Relaxed structures: Ge47Se

A second Se atom was put on Ge sites at different distances from the first, in Se-doped Ge. All runs used one cell of 48 atoms, in which the atoms and the lattice relaxed.

Ge47Se (C2), relaxed in r2SCAN:
{"group": "C2", "cell": {"a": 14.287, "b": 16.868, "c": 11.049, "beta": 130.24}, "sites": [["Ge", "2a", 0, 0.5418, 0], ["Ge", "2b", 0, 0.2068, 0.5], ["Ge", "2b", 0, 0.7071, 0.5], ["Ge", "4c", 0.0694, 0.6151, 0.3955], ["Ge", "4c", 0.0711, 0.1139, 0.3998], ["Ge", "4c", 0.0746, 0.8847, 0.3984], ["Ge", "4c", 0.0767, 0.3859, 0.3976], ["Ge", "4c", 0.0807, 0.2504, 0.9134], ["Ge", "4c", 0.0836, 0.7486, 0.9155], ["Ge", "4c", 0.1103, 0.2997, 0.7289], ["Ge", "4c", 0.1148, 0.7989, 0.7319], ["Ge", "4c", 0.1184, 0.4482, 0.2289], ["Ge", "4c", 0.1245, 0.9442, 0.2354], ["Ge", "4c", 0.131, 0.6991, 0.2683], ["Ge", "4c", 0.1332, 0.2008, 0.2768], ["Ge", "4c", 0.1381, 0.0507, 0.7706], ["Ge", "4c", 0.139, 0.5503, 0.7704], ["Ge", "4c", 0.1649, 0.5009, 0.5817], ["Ge", "4c", 0.1676, 0.9991, 0.5863], ["Ge", "4c", 0.1726, 0.6342, 0.1018], ["Ge", "4c", 0.1782, 0.3652, 0.0995], ["Ge", "4c", 0.1808, 0.8626, 0.1025], ["Ge", "4c", 0.1844, 0.1441, 0.1184], ["Ge", "4c", 0.2473, 0.7944, 0.4928], ["Ge", "4c", 0.248, 0.9578, 0.9995], ["Se", "2a", 0, 0.0465, 0]]}

Ge47Se (C2), relaxed in PBEsol:
{"group": "C2", "cell": {"a": 14.121, "b": 16.735, "c": 10.958, "beta": 130.05}, "sites": [["Ge", "2a", 0, 0.4562, 0], ["Ge", "2b", 0, 0.2944, 0.5], ["Ge", "2b", 0, 0.7948, 0.5], ["Ge", "4c", 0.0734, 0.6347, 0.9039], ["Ge", "4c", 0.0752, 0.8561, 0.8856], ["Ge", "4c", 0.076, 0.1367, 0.9037], ["Ge", "4c", 0.0781, 0.3666, 0.9001], ["Ge", "4c", 0.0801, 0.5008, 0.4099], ["Ge", "4c", 0.0808, 0.9981, 0.412], ["Ge", "4c", 0.11, 0.7026, 0.7329], ["Ge", "4c", 0.112, 0.2001, 0.7288], ["Ge", "4c", 0.1167, 0.0552, 0.2343], ["Ge", "4c", 0.1174, 0.5506, 0.2299], ["Ge", "4c", 0.1305, 0.2996, 0.2663], ["Ge", "4c", 0.1369, 0.4512, 0.7677], ["Ge", "4c", 0.1375, 0.7976, 0.2767], ["Ge", "4c", 0.138, 0.9524, 0.7702], ["Ge", "4c", 0.1675, 0.6158, 0.5989], ["Ge", "4c", 0.1709, 0.7494, 0.0929], ["Ge", "4c", 0.1711, 0.1141, 0.5977], ["Ge", "4c", 0.1718, 0.2522, 0.0893], ["Ge", "4c", 0.1754, 0.3852, 0.5968], ["Ge", "4c", 0.1787, 0.8842, 0.6028], ["Ge", "4c", 0.2449, 0.2034, 0.4911], ["Ge", "4c", 0.2496, 0.5445, 0.9977], ["Se", "2a", 0, 0.9524, 0]]}

Ge23Se (P1), close pair, relaxed in r2SCAN:
48
Lattice="-6.0037 -5.9764 -7.1423 5.9386 -6.0354 -7.0358 6.0637 -6.062 7.1666" pbc="T T T"
Ge -0.843 -10.005 -10.699
Ge 1.953 -12.797 -10.561
Ge 2.398 -8.521 -8.917
Ge -1.055 -8.234 -8.909
Ge 2.193 -11.012 -8.812
Ge 0.731 -8.022 -7.153
Ge 0.522 -11.553 -7.069
Ge 3.991 -11.248 -7.024
Ge 1.045 -9.805 -5.367
Ge 6.967 -15.553 -5.286
Ge 3.528 -9.518 -5.318
Ge -2.316 -7.102 -5.345
Ge 3.768 -7.042 -5.251
Ge 3.699 -13.014 -5.181
Ge 7.16 -10.088 -5.214
Ge -2.34 -9.613 -5.249
Ge 5.228 -10.038 -3.563
Ge -0.519 -6.507 -3.641
Ge -0.862 -4.003 -3.583
Ge 7.925 -12.865 -3.465
Ge 5.443 -12.542 -3.472
Ge -0.639 -10.096 -3.533
Ge 1.973 -6.786 -3.503
Ge 5.488 -6.52 -3.53
Ge 1.902 -12.835 -3.374
Ge -0.99 -8.223 -1.885
Ge 2.503 -8.49 -1.757
Ge 4.989 -8.252 -1.792
Ge 2.485 -2.609 -1.758
Ge 8.218 -11.058 -1.697
Ge 2.33 -10.978 -1.704
Ge 8.471 -8.561 -1.718
Ge 2.271 -5.061 -1.702
Ge -1.058 -2.289 -1.692
Ge 0.743 -7.921 -0.098
Se 0.478 -11.238 0.044
Ge 6.759 -8.06 0.009
Ge 0.523 -5.508 -0.029
Ge 6.543 -11.582 0.077
Ge 4.045 -11.339 0.105
Ge 4.051 -5.318 0.1
Ge 9.898 -11.26 0.204
Se 1.275 -2.11 0.313
Ge 6.977 -9.822 1.802
Ge 3.531 -9.588 1.787
Ge 9.457 -9.519 1.927
Ge 3.818 -7.092 1.852
Ge 5.438 -6.625 3.699

Ge23Se (P1), close pair, relaxed in PBEsol:
48
Lattice="-5.9323 -5.9609 -6.9961 5.9125 -6.0124 -6.9354 5.9841 -6.0545 7.033" pbc="T T T"
Ge 1.937 -12.797 -10.465
Ge -0.821 -10.005 -10.398
Ge 2.198 -10.978 -8.752
Ge 2.369 -8.479 -8.759
Ge -1.045 -8.191 -8.647
Ge 0.559 -11.494 -6.954
Ge 3.99 -11.228 -6.985
Ge 0.767 -7.98 -6.922
Ge -2.244 -7.05 -5.293
Ge 3.76 -7.048 -5.265
Ge 3.721 -13.003 -5.181
Ge 1.072 -9.805 -5.189
Ge -2.314 -9.557 -5.205
Ge 3.549 -9.528 -5.232
Ge 6.963 -15.551 -5.077
Ge 3.489 -15.488 -5.129
Ge 7.111 -10.141 -5.038
Ge 7.862 -12.828 -3.517
Ge 1.94 -6.824 -3.544
Ge -0.539 -6.492 -3.519
Ge 5.413 -6.535 -3.482
Ge 1.896 -12.797 -3.417
Ge 5.382 -12.531 -3.387
Ge -0.671 -10.034 -3.405
Ge 5.172 -10.03 -3.408
Ge -0.788 -3.976 -3.373
Ge 8.142 -11.013 -1.762
Ge 2.299 -10.927 -1.766
Ge 2.228 -5.056 -1.795
Ge 2.412 -2.596 -1.788
Ge 8.373 -8.517 -1.7
Ge 2.459 -8.447 -1.723
Ge -0.995 -8.185 -1.736
Ge 4.937 -8.209 -1.685
Ge -1.057 -2.118 -1.598
Ge 4.027 -11.28 0.036
Ge 0.777 -7.915 0.017
Ge 0.547 -5.499 -0.035
Ge 4.012 -5.276 -0.017
Ge 6.526 -11.537 0.074
Se 0.544 -11.238 0.073
Ge 9.868 -11.232 0.091
Ge 6.713 -8.023 0.091
Se 1.034 -2.221 0.25
Ge 3.779 -7.083 1.706
Ge 6.947 -9.823 1.844
Ge 3.553 -9.583 1.807
Ge 5.365 -6.563 3.564

Ge23Se (P1), middle pair, relaxed in r2SCAN:
48
Lattice="-6.0618 -6.0597 -7.3089 5.891 -6.0322 -7.1866 6.0343 -5.8977 7.194" pbc="T T T"
Ge -0.909 -10.105 -10.894
Ge 1.885 -12.766 -10.771
Ge -3.598 -8.533 -9.153
Ge 2.314 -8.526 -9.08
Ge -1.136 -8.28 -9.117
Ge 2.122 -11.002 -8.987
Ge 0.401 -11.517 -7.287
Ge 0.635 -8.017 -7.319
Ge 3.913 -11.216 -7.213
Ge 0.915 -9.788 -5.567
Ge 3.465 -15.433 -5.451
Ge 6.882 -9.735 -5.519
Ge 3.4 -9.5 -5.46
Ge 3.683 -12.958 -5.415
Ge -2.183 -7.163 -5.287
Ge 3.716 -7.025 -5.311
Ge 6.957 -15.142 -5.164
Ge 7.719 -13.135 -3.919
Ge 1.865 -12.806 -3.716
Ge 5.138 -9.964 -3.719
Ge -0.781 -4.087 -3.694
Ge 5.35 -12.421 -3.633
Ge -0.465 -6.546 -3.619
Ge 5.461 -6.509 -3.594
Ge -0.525 -10.096 -3.523
Ge 2.004 -6.775 -3.499
Ge 1.582 -10.721 -2.332
Ge -1.123 -2.275 -2.008
Ge 8.256 -11.003 -1.897
Ge -1.106 -8.213 -1.906
Ge 4.975 -8.248 -1.865
Ge 2.507 -8.483 -1.751
Ge 8.394 -8.482 -1.771
Ge 2.241 -4.953 -1.765
Ge 0.639 -2.072 -0.246
Se 0.503 -11.547 -0.145
Ge 0.692 -7.953 -0.145
Ge 0.497 -5.459 -0.061
Ge 6.722 -7.94 -0.048
Ge 6.66 -11.428 0.053
Se 4.101 -11.274 0.091
Ge 9.899 -11.126 0.119
Ge 3.988 -5.123 0.054
Ge 3.767 -6.993 1.694
Ge 7.041 -9.66 1.776
Ge 3.499 -9.52 1.783
Ge 3.476 -3.585 1.976
Ge 5.432 -6.516 3.449

Ge23Se (P1), middle pair, relaxed in PBEsol:
48
Lattice="-5.9889 -5.982 -7.1196 5.9118 -5.9822 -7.0538 5.9892 -5.8916 7.0425" pbc="T T T"
Ge 1.926 -12.659 -10.643
Ge -0.901 -10.022 -10.579
Ge 2.183 -10.878 -8.891
Ge -3.526 -8.404 -8.908
Ge 2.357 -8.4 -8.844
Ge -1.069 -8.193 -8.828
Ge 0.51 -11.4 -7.137
Ge 3.983 -11.101 -7.143
Ge 0.7 -7.938 -7.051
Ge 3.527 -15.39 -5.402
Ge 3.729 -12.905 -5.41
Ge 0.992 -9.749 -5.341
Ge 6.94 -9.684 -5.292
Ge 3.478 -9.468 -5.318
Ge 3.743 -6.989 -5.336
Ge -2.103 -7.072 -5.223
Ge 6.99 -15.083 -4.933
Ge 7.823 -12.877 -3.783
Ge 1.91 -12.745 -3.695
Ge 5.361 -12.408 -3.583
Ge 5.431 -6.5 -3.558
Ge 5.178 -9.939 -3.521
Ge 2.03 -6.749 -3.516
Ge -0.436 -6.501 -3.49
Ge -0.771 -4.037 -3.488
Ge -0.647 -10.017 -3.437
Ge 1.605 -10.674 -2.246
Ge 8.018 -10.873 -1.979
Ge 8.345 -8.395 -1.758
Ge -1.087 -8.156 -1.752
Ge 4.958 -8.172 -1.755
Ge 2.227 -4.895 -1.82
Ge -1.098 -2.184 -1.817
Ge 2.49 -8.399 -1.707
Ge 9.895 -11.12 -0.111
Ge 4.024 -5.115 -0.069
Ge 0.708 -2.01 -0.101
Se 0.628 -11.371 0.008
Se 4.055 -11.223 -0.022
Ge 0.735 -7.886 -0.031
Ge 6.706 -7.893 0.031
Ge 0.552 -5.395 -0.037
Ge 6.641 -11.346 0.076
Ge 3.771 -7.003 1.559
Ge 7.031 -9.603 1.849
Ge 3.49 -9.519 1.771
Ge 3.53 -3.576 1.846
Ge 5.407 -6.534 3.368

Ge23Se (P1), far pair, relaxed in r2SCAN:
48
Lattice="-5.9473 -5.9941 -7.1355 6.0189 -5.9974 -7.1931 5.9508 -5.9799 7.1205" pbc="T T T"
Ge -0.682 -10.083 -10.861
Ge 2.045 -12.756 -10.712
Ge -0.851 -8.305 -9.111
Ge 2.514 -8.513 -8.996
Ge 2.256 -10.995 -8.914
Se -3.339 -8.341 -8.871
Ge 0.531 -11.498 -7.175
Ge 0.826 -8.013 -7.219
Ge 3.99 -11.212 -7.098
Ge 6.044 -7.996 -6.874
Ge 4.087 -7.154 -5.569
Ge 7.056 -15.617 -5.495
Ge 3.521 -15.455 -5.374
Ge 0.996 -9.793 -5.412
Ge 7.028 -9.8 -5.42
Ge 3.775 -12.992 -5.337
Ge 3.461 -9.558 -5.307
Ge -2.202 -7.016 -5.3
Ge 2.041 -6.68 -3.695
Ge 7.991 -12.759 -3.607
Ge 5.52 -12.483 -3.644
Ge -0.769 -10.008 -3.621
Ge 5.241 -10.013 -3.601
Ge -0.465 -6.559 -3.58
Ge 5.52 -6.541 -3.634
Ge -0.732 -4.085 -3.643
Ge 2.026 -12.612 -3.524
Ge 4.968 -8.197 -1.857
Ge -1.011 -2.326 -1.894
Ge 8.194 -10.956 -1.836
Ge 2.44 -10.813 -1.81
Ge 8.464 -8.471 -1.835
Ge 2.482 -8.291 -1.841
Ge -1.022 -8.233 -1.847
Ge 2.205 -4.997 -1.741
Se 0.617 -11.422 -0.103
Ge 6.747 -7.99 -0.093
Ge 0.74 -7.891 -0.088
Ge 6.562 -11.511 -0.041
Ge 4.074 -11.229 0.039
Ge 9.895 -11.166 0.017
Ge 0.445 -5.424 -0.004
Ge 3.994 -5.244 0.032
Ge 7.008 -9.771 1.703
Ge 3.534 -9.501 1.745
Ge 3.779 -7.013 1.819
Ge 3.482 -3.504 1.751
Ge 5.46 -6.506 3.6

Ge23Se (P1), far pair, relaxed in PBEsol:
48
Lattice="-5.9054 -5.9454 -7.0651 5.9576 -5.9585 -7.0981 5.9186 -5.9418 7.0508" pbc="T T T"
Ge 2.016 -12.689 -10.675
Ge -0.713 -10.033 -10.651
Ge 2.206 -10.907 -8.897
Ge 2.462 -8.428 -8.892
Ge -0.868 -8.237 -8.914
Se -3.367 -8.219 -8.675
Ge 0.552 -11.392 -7.089
Ge 3.953 -11.103 -7.09
Ge 0.832 -7.945 -7.047
Ge 6.073 -7.929 -6.711
Ge 4.009 -7.097 -5.514
Ge 6.989 -15.536 -5.363
Ge 3.517 -15.367 -5.297
Ge 3.765 -12.903 -5.336
Ge 0.983 -9.739 -5.264
Ge -2.157 -6.983 -5.335
Ge 6.962 -9.779 -5.218
Ge 3.449 -9.516 -5.226
Ge 2.041 -6.592 -3.736
Ge 7.92 -12.686 -3.636
Ge 1.979 -12.59 -3.559
Ge 5.448 -12.419 -3.573
Ge -0.464 -6.556 -3.56
Ge 5.45 -6.538 -3.562
Ge -0.793 -9.955 -3.496
Ge -0.769 -4.091 -3.541
Ge 5.127 -9.966 -3.412
Ge 2.478 -10.703 -1.96
Ge 8.157 -10.886 -1.881
Ge 8.368 -8.399 -1.812
Ge -1.022 -8.156 -1.752
Ge 2.434 -8.196 -1.848
Ge 2.163 -4.876 -1.795
Ge -1.004 -2.321 -1.805
Ge 4.922 -8.116 -1.711
Ge 6.531 -11.405 -0.054
Se 0.622 -11.288 -0.135
Ge 4.044 -11.139 -0.051
Ge 9.87 -11.075 -0.026
Ge 6.737 -7.933 0.015
Ge 0.757 -7.821 -0.029
Ge 0.468 -5.344 0.003
Ge 3.976 -5.175 -0.044
Ge 3.525 -9.47 1.715
Ge 3.768 -6.98 1.709
Ge 3.473 -3.514 1.75
Ge 6.965 -9.749 1.771
Ge 5.381 -6.499 3.566
